Relaxed structures: Sc4CoPd2Zn

One point defect at a time was put into Sc4CoPd2Zn: Sc vacancy (next to 1 Co, 4 Pd, 6 Sc and 3 Zn); Sc vacancy (next to 3 Co, 4 Pd, 6 Sc and 1 Zn); O interstitial. The perfect cell has 32 atoms. Its lattice was held, and the atoms relaxed.

A neutral Sc vacancy (next to 1 Co, 4 Pd, 6 Sc and 3 Zn) in Sc4CoPd2Zn (R-3m), 32-atom cell, relaxed in r2SCAN:
{"group": "R3m", "cell": {"a": 9.205, "c": 22.66}, "sites": [["Co", "3a", 0, 0, 0.0095], ["Co", "9b", 0.1672, 0.3344, 0.3307], ["Pd", "3a", 0, 0, 0.2525], ["Pd", "3a", 0, 0, 0.7487], ["Pd", "9b", 0.0009, 0.5005, 0.2478], ["Pd", "9b", 0.1671, 0.3343, 0.0788], ["Sc", "3a", 0, 0, 0.121], ["Sc", "3a", 0, 0, 0.3685], ["Sc", "3a", 0, 0, 0.627], ["Sc", "9b", 0.0016, 0.5008, 0.3727], ["Sc", "9b", 0.0092, 0.5046, 0.6274], ["Sc", "9b", 0.0113, 0.5056, 0.8768], ["Sc", "9b", 0.0119, 0.506, 0.1165], ["Zn", "3a", 0, 0, 0.5018], ["Zn", "9b", 0.1039, 0.2078, 0.8461]]}

A neutral Sc vacancy (next to 1 Co, 4 Pd, 6 Sc and 3 Zn) in Sc4CoPd2Zn (R-3m), 32-atom cell, relaxed in PBEsol:
{"group": "R3m", "cell": {"a": 9.137, "c": 22.418}, "sites": [["Co", "3a", 0, 0, 0.4898], ["Co", "9b", 0.0011, 0.5006, 0.5028], ["Pd", "3a", 0, 0, 0.2474], ["Pd", "3a", 0, 0, 0.751], ["Pd", "9b", 0.0009, 0.5004, 0.7541], ["Pd", "9b", 0.1675, 0.335, 0.586], ["Sc", "3a", 0, 0, 0.1314], ["Sc", "3a", 0, 0, 0.3785], ["Sc", "3a", 0, 0, 0.8728], ["Sc", "9b", 0.1674, 0.3348, 0.4605], ["Sc", "9b", 0.1717, 0.3433, 0.2059], ["Sc", "9b", 0.1721, 0.3442, 0.9564], ["Sc", "9b", 0.1725, 0.345, 0.717], ["Zn", "3a", 0, 0, 0.9982], ["Zn", "9b", 0.2111, 0.1056, 0.6544]]}

A neutral Sc vacancy (next to 1 Co, 4 Pd, 6 Sc and 3 Zn) in Sc4CoPd2Zn (R-3m), 32-atom cell, relaxed in r2SCAN+rVV10:
{"group": "R3m", "cell": {"a": 9.172, "c": 22.574}, "sites": [["Co", "3a", 0, 0, 0.4914], ["Co", "9b", 0.0011, 0.5006, 0.5027], ["Pd", "3a", 0, 0, 0.2473], ["Pd", "3a", 0, 0, 0.7514], ["Pd", "9b", 0.0008, 0.5004, 0.7546], ["Pd", "9b", 0.167, 0.3339, 0.5854], ["Sc", "3a", 0, 0, 0.1313], ["Sc", "3a", 0, 0, 0.3788], ["Sc", "3a", 0, 0, 0.8731], ["Sc", "9b", 0.1674, 0.3348, 0.4604], ["Sc", "9b", 0.1711, 0.3422, 0.2061], ["Sc", "9b", 0.1724, 0.3448, 0.9568], ["Sc", "9b", 0.1726, 0.3452, 0.7167], ["Zn", "3a", 0, 0, 0.9981], ["Zn", "9b", 0.2079, 0.104, 0.6538]]}

A neutral Sc vacancy (next to 3 Co, 4 Pd, 6 Sc and 1 Zn) in Sc4CoPd2Zn (R-3m), 32-atom cell, relaxed in r2SCAN:
{"group": "R3m", "cell": {"a": 9.205, "c": 22.66}, "sites": [["Co", "3a", 0, 0, 0.4962], ["Co", "9b", 0.0012, 0.5006, 0.4963], ["Pd", "3a", 0, 0, 0.2476], ["Pd", "3a", 0, 0, 0.7425], ["Pd", "9b", 0.0045, 0.5023, 0.2447], ["Pd", "9b", 0.1697, 0.3393, 0.0798], ["Sc", "3a", 0, 0, 0.3752], ["Sc", "3a", 0, 0, 0.6151], ["Sc", "3a", 0, 0, 0.8663], ["Sc", "9b", 0.007, 0.5035, 0.6155], ["Sc", "9b", 0.011, 0.5055, 0.8653], ["Sc", "9b", 0.1679, 0.3359, 0.4578], ["Sc", "9b", 0.1788, 0.3576, 0.7111], ["Zn", "3a", 0, 0, 0.1278], ["Zn", "9b", 0.1692, 0.3383, 0.3296]]}

A neutral Sc vacancy (next to 3 Co, 4 Pd, 6 Sc and 1 Zn) in Sc4CoPd2Zn (R-3m), 32-atom cell, relaxed in PBEsol:
{"group": "R3m", "cell": {"a": 9.137, "c": 22.418}, "sites": [["Co", "3a", 0, 0, 0.0038], ["Co", "9b", 0.168, 0.336, 0.3368], ["Pd", "3a", 0, 0, 0.2519], ["Pd", "3a", 0, 0, 0.758], ["Pd", "9b", 0.0065, 0.5032, 0.7538], ["Pd", "9b", 0.1695, 0.3391, 0.5883], ["Sc", "3a", 0, 0, 0.1248], ["Sc", "3a", 0, 0, 0.6335], ["Sc", "3a", 0, 0, 0.8848], ["Sc", "9b", 0.0032, 0.5016, 0.3755], ["Sc", "9b", 0.0241, 0.5121, 0.1224], ["Sc", "9b", 0.1705, 0.341, 0.2177], ["Sc", "9b", 0.1724, 0.3448, 0.9681], ["Zn", "3a", 0, 0, 0.3728], ["Zn", "9b", 0.0049, 0.5025, 0.5039]]}

A neutral Sc vacancy (next to 3 Co, 4 Pd, 6 Sc and 1 Zn) in Sc4CoPd2Zn (R-3m), 32-atom cell, relaxed in r2SCAN+rVV10:
{"group": "R3m", "cell": {"a": 9.172, "c": 22.574}, "sites": [["Co", "3a", 0, 0, 0.5037], ["Co", "9b", 0.1671, 0.3343, 0.8372], ["Pd", "3a", 0, 0, 0.2574], ["Pd", "3a", 0, 0, 0.7524], ["Pd", "9b", 0.0056, 0.5028, 0.2534], ["Pd", "9b", 0.1691, 0.3381, 0.0887], ["Sc", "3a", 0, 0, 0.1335], ["Sc", "3a", 0, 0, 0.3846], ["Sc", "3a", 0, 0, 0.6249], ["Sc", "9b", 0.0027, 0.5013, 0.8757], ["Sc", "9b", 0.0247, 0.5123, 0.6225], ["Sc", "9b", 0.1703, 0.3407, 0.7176], ["Sc", "9b", 0.1722, 0.3444, 0.4679], ["Zn", "3a", 0, 0, 0.8725], ["Zn", "9b", 0.0049, 0.5024, 0.0038]]}

A neutral O interstitial in Sc4CoPd2Zn (R-3m), 32-atom cell, relaxed in r2SCAN:
33
Lattice="-9.2053 0 0 4.6026 -7.972 0 4.6026 -2.6573 7.5532" pbc="T T T"
Co -2.291 -4.002 0.016
Co -4.593 -0.015 0.016
Co -0.008 -0.026 0.031
Sc -4.646 -5.304 0.849
Sc -6.898 -1.404 0.849
Sc -2.294 -1.346 0.844
Sc -0.078 -5.381 0.963
Pd -2.671 -6.878 1.674
Pd 2.28 -6.641 1.919
Pd 0.01 -2.709 1.919
Pd -4.516 -2.629 1.984
Sc -0.057 -7.879 2.733
Sc -2.231 -4.115 2.733
Sc 2.368 -3.969 2.682
Sc 4.503 -8.051 2.773
O -1.141 -5.995 2.858
Zn -2.421 -1.419 3.726
Zn 4.59 -5.334 3.799
Zn 2.297 -1.362 3.799
Zn 0.308 -5.158 4.014
Sc -2.213 -6.614 4.734
Sc 2.363 -6.73 4.887
Sc -4.619 -2.688 4.88
Sc -0.026 -2.593 4.887
Pd 2.31 -4.003 5.625
Pd 0 -7.979 5.67
Pd 4.691 -7.942 5.736
Pd -2.289 -4.015 5.67
Sc 2.301 -9.322 6.65
Sc 6.894 -9.304 6.726
Sc 4.613 -5.353 6.726
Sc 0.008 -5.331 6.78
Co 6.891 -6.672 7.523

A neutral O interstitial in Sc4CoPd2Zn (R-3m), 32-atom cell, relaxed in PBEsol:
33
Lattice="-9.1371 0 0 4.5685 -7.9129 0 4.5685 -2.6376 7.4728" pbc="T T T"
Co -2.273 -3.971 0.015
Co -4.556 -0.015 0.015
Co -0.013 -0.029 0.035
Sc -4.614 -5.262 0.834
Sc -6.846 -1.397 0.834
Sc -2.276 -1.336 0.831
Sc -0.074 -5.339 0.95
Pd -2.662 -6.833 1.671
Pd 2.266 -6.588 1.918
Pd 0.014 -2.688 1.918
Pd -4.477 -2.606 1.981
Sc 2.356 -3.936 2.647
Sc -0.058 -7.821 2.699
Sc -2.215 -4.084 2.699
Sc 4.46 -7.997 2.751
O -1.136 -5.952 2.813
Zn -2.409 -1.412 3.693
Zn 4.559 -5.3 3.755
Zn 2.277 -1.347 3.755
Zn 0.315 -5.115 3.974
Sc -2.193 -6.563 4.682
Sc 2.346 -6.68 4.842
Sc -4.589 -2.671 4.836
Sc -0.025 -2.574 4.842
Pd 0.002 -7.924 5.591
Pd -2.275 -3.982 5.592
Pd 2.29 -3.974 5.553
Pd 4.664 -7.879 5.658
Sc 2.286 -9.252 6.584
Sc 6.844 -9.237 6.659
Sc 0.008 -5.292 6.713
Sc 4.578 -5.312 6.659
Co 6.837 -6.625 7.434

A neutral O interstitial in Sc4CoPd2Zn (R-3m), 32-atom cell, relaxed in r2SCAN+rVV10:
33
Lattice="-9.1718 0 0 4.5859 -7.943 0 4.5859 -2.6477 7.5248" pbc="T T T"
Co -2.284 -3.988 0.016
Co -4.577 -0.016 0.016
Co -0.009 -0.026 0.03
Sc -4.63 -5.283 0.848
Sc -6.872 -1.4 0.848
Sc -2.285 -1.341 0.843
Sc -0.077 -5.361 0.961
Pd -2.659 -6.852 1.668
Pd 2.273 -6.617 1.912
Pd 0.01 -2.699 1.912
Pd -4.5 -2.62 1.976
Sc -0.056 -7.853 2.726
Sc -2.224 -4.097 2.726
Sc 2.36 -3.954 2.676
Sc 4.487 -8.022 2.767
O -1.138 -5.974 2.849
Zn -2.412 -1.414 3.712
Zn 4.574 -5.316 3.784
Zn 2.288 -1.356 3.784
Zn 0.307 -5.14 4
Sc -2.207 -6.591 4.714
Sc 2.355 -6.706 4.866
Sc -4.602 -2.678 4.858
Sc -0.026 -2.583 4.866
Pd 0 -7.95 5.647
Pd -2.28 -4 5.647
Pd 2.301 -3.988 5.606
Pd 4.675 -7.913 5.714
Sc 2.294 -9.288 6.622
Sc 6.87 -9.271 6.698
Sc 4.596 -5.333 6.698
Sc 0.008 -5.312 6.754
Co 6.863 -6.65 7.496
